Relaxed structures: ZrSi2O6

A uniaxial stress strained ZrSi2O6 along [100]. Positive strain is tensile. Indices refer to the conventional cell of the ordered crystal (C2). The atoms and the rest of the lattice relaxed, so that the only stress is the imposed one.

ZrSi2O6 (C2), relaxed in WC (GPAW):
{"group": "C2", "cell": {"a": 9.916, "b": 4.923, "c": 5.813, "beta": 92.33}, "sites": [["O", "4c", 0.108, 0.6765, 0.2052], ["O", "4c", 0.1248, 0.2385, 0.8185], ["O", "4c", 0.2307, 0.0912, 0.4185], ["Si", "4c", 0.246, 0.7704, 0.3445], ["Zr", "2a", 0, 0.4468, 0]]}

ZrSi2O6 (C2), relaxed in RPBE (SIESTA):
{"group": "C2", "cell": {"a": 9.976, "b": 5.014, "c": 5.896, "beta": 91.49}, "sites": [["O", "4c", 0.107, 0.682, 0.2073], ["O", "4c", 0.125, 0.2391, 0.8212], ["O", "4c", 0.2305, 0.0841, 0.4236], ["Si", "4c", 0.2456, 0.7674, 0.3449], ["Zr", "2a", 0, 0.4546, 0]]}

ZrSi2O6 (C2), -2% uniaxial strain along [100], relaxed in PBE (VASP):
{"group": "C2", "cell": {"a": 9.782, "b": 5.016, "c": 5.949, "beta": 91.43}, "sites": [["O", "4c", 0.1046, 0.6817, 0.2112], ["O", "4c", 0.1271, 0.2456, 0.8218], ["O", "4c", 0.2299, 0.0769, 0.4321], ["Si", "4c", 0.2443, 0.7673, 0.3469], ["Zr", "2a", 0, 0.4572, 0]]}

ZrSi2O6 (C2), -2% uniaxial strain along [100], relaxed in RPBE (SIESTA):
{"group": "C2", "cell": {"a": 9.777, "b": 5.027, "c": 5.944, "beta": 91.14}, "sites": [["O", "4c", 0.1007, 0.6833, 0.2149], ["O", "4c", 0.1284, 0.2379, 0.8263], ["O", "4c", 0.2297, 0.0835, 0.4256], ["Si", "4c", 0.2431, 0.7676, 0.3466], ["Zr", "2a", 0, 0.4555, 0]]}

ZrSi2O6 (C2), -1% uniaxial strain along [100], relaxed in PBE (VASP):
{"group": "C2", "cell": {"a": 9.882, "b": 5.01, "c": 5.928, "beta": 91.7}, "sites": [["O", "4c", 0.1088, 0.6811, 0.2059], ["O", "4c", 0.1245, 0.2464, 0.8178], ["O", "4c", 0.2304, 0.077, 0.4311], ["Si", "4c", 0.2461, 0.7671, 0.3461], ["Zr", "2a", 0, 0.4568, 0]]}

ZrSi2O6 (C2), -1% uniaxial strain along [100], relaxed in RPBE (SIESTA):
{"group": "C2", "cell": {"a": 9.877, "b": 5.022, "c": 5.923, "beta": 91.34}, "sites": [["O", "4c", 0.1042, 0.6827, 0.2106], ["O", "4c", 0.1263, 0.2386, 0.8232], ["O", "4c", 0.2301, 0.0836, 0.4247], ["Si", "4c", 0.2445, 0.7675, 0.3458], ["Zr", "2a", 0, 0.455, 0]]}

ZrSi2O6 (C2), +1% uniaxial strain along [100], relaxed in PBE (VASP):
{"group": "C2", "cell": {"a": 10.081, "b": 4.996, "c": 5.866, "beta": 92.01}, "sites": [["O", "4c", 0.1135, 0.6793, 0.2002], ["O", "4c", 0.1228, 0.248, 0.8149], ["O", "4c", 0.2305, 0.0776, 0.4293], ["Si", "4c", 0.2477, 0.7671, 0.3442], ["Zr", "2a", 0, 0.456, 0]]}

ZrSi2O6 (C2), +1% uniaxial strain along [100], relaxed in RPBE (SIESTA):
{"group": "C2", "cell": {"a": 10.076, "b": 5.008, "c": 5.867, "beta": 91.66}, "sites": [["O", "4c", 0.1098, 0.6813, 0.2037], ["O", "4c", 0.1236, 0.2399, 0.8189], ["O", "4c", 0.2308, 0.0843, 0.4227], ["Si", "4c", 0.2466, 0.7673, 0.344], ["Zr", "2a", 0, 0.4543, 0]]}

ZrSi2O6 (C2), +2% uniaxial strain along [100], relaxed in PBE (VASP):
{"group": "C2", "cell": {"a": 10.181, "b": 4.989, "c": 5.834, "beta": 92.17}, "sites": [["O", "4c", 0.1158, 0.6785, 0.1971], ["O", "4c", 0.122, 0.2489, 0.8134], ["O", "4c", 0.2306, 0.0778, 0.4284], ["Si", "4c", 0.2486, 0.767, 0.3432], ["Zr", "2a", 0, 0.4558, 0]]}

ZrSi2O6 (C2), +2% uniaxial strain along [100], relaxed in WC (GPAW):
{"group": "C2", "cell": {"a": 10.115, "b": 4.909, "c": 5.755, "beta": 92.72}, "sites": [["O", "4c", 0.1135, 0.6749, 0.1978], ["O", "4c", 0.1221, 0.2403, 0.8139], ["O", "4c", 0.2311, 0.0916, 0.4167], ["Si", "4c", 0.2482, 0.7702, 0.3426], ["Zr", "2a", 0, 0.4462, 0]]}

ZrSi2O6 (C2), +2% uniaxial strain along [100], relaxed in RPBE (SIESTA):
{"group": "C2", "cell": {"a": 10.176, "b": 5.001, "c": 5.833, "beta": 91.75}, "sites": [["O", "4c", 0.1117, 0.6806, 0.2012], ["O", "4c", 0.123, 0.2405, 0.818], ["O", "4c", 0.231, 0.0847, 0.4217], ["Si", "4c", 0.2473, 0.7672, 0.3429], ["Zr", "2a", 0, 0.4541, 0]]}

ZrSi2O6 (C2), +2% uniaxial strain along [100], other dimensions held, relaxed in PBE (VASP):
{"group": "C2", "cell": {"a": 10.181, "b": 5.003, "c": 5.898, "beta": 91.9}, "sites": [["O", "4c", 0.1165, 0.6788, 0.1966], ["O", "4c", 0.1218, 0.2542, 0.8137], ["O", "4c", 0.2295, 0.0717, 0.4345], ["Si", "4c", 0.2488, 0.7651, 0.3432], ["Zr", "2a", 0, 0.4603, 0]]}

ZrSi2O6 (C2), +2% uniaxial strain along [100], other dimensions held, relaxed in RPBE (SIESTA):
{"group": "C2", "cell": {"a": 10.176, "b": 5.015, "c": 5.897, "beta": 91.54}, "sites": [["O", "4c", 0.1132, 0.6806, 0.1996], ["O", "4c", 0.1221, 0.2454, 0.8172], ["O", "4c", 0.23, 0.0793, 0.4271], ["Si", "4c", 0.2478, 0.7655, 0.343], ["Zr", "2a", 0, 0.4583, 0]]}
